Crystal record: RuCoPt3Al5 (Amm2)

RuCoPt3Al5 was built from RuCoNi3Al5 (Amm2; itself made from NiAl by substitution) by replacing Ni by Pt.

The geometry is from PBE (VASP, 450 eV cutoff) under symmetry constraints. Values from the machine-learned potential PET-OMat-S follow a separate relaxation.

Computing times, on virtual CPUs of a shared server
Method | k-points | One run
PBE (VASP) | 10×7×7 | 2.9 min on 12 CPUs
PET-OMat-S | n/a | under 1 s on 1 CPU
One run is the wall time to compute the 10-atom cell from scratch, at fixed geometry with those k-points, plus any analysis of its bands, orbitals and charges, which differs between methods.

The density of states is a broadened average over interpolated bands, and can be 20% or more from the value at the Fermi level itself. The spins were started parallel, and another order may lie lower.

data_RuCoPt3Al5
_symmetry_space_group_name_H-M 'Amm2'
_symmetry_Int_Tables_number 38
_cell_length_a 3.252
_cell_length_b 4.122
_cell_length_c 20.617
_cell_angle_alpha 90
_cell_angle_beta 90
_cell_angle_gamma 90
loop_
_atom_site_label
_atom_site_fract_x
_atom_site_fract_y
_atom_site_fract_z
Al1 0.5 0 0.499
Al2 0.5 0 0.8966
Al3 0.5 0 0.3002
Al4 0.5 0 0.7072
Al5 0.5 0 0.0971
Co1 0 0 0.8003
Pt1 0 0 0.3974
Pt2 0 0 0.2008
Pt3 0 0 0.6023
Ru1 0 0 0.9991

Property | PBE | PET-OMat-S
Formation energy (eV/atom) | −0.849 | −0.853
Spin moment per atom (μB) | 0.05 | n/a
Volume per atom (Å³) | 13.82 | 13.84
Bulk modulus (GPa) | n/a | 182
Density of states within 0.4 eV of E_F (states/eV per atom) | 0.40 | n/a

It has no band gap in PBE, and the states at the Fermi level are mainly Co d and Pt d.

At 0 K, PET-OMat-S finds no imaginary vibration in a supercell of 80 atoms.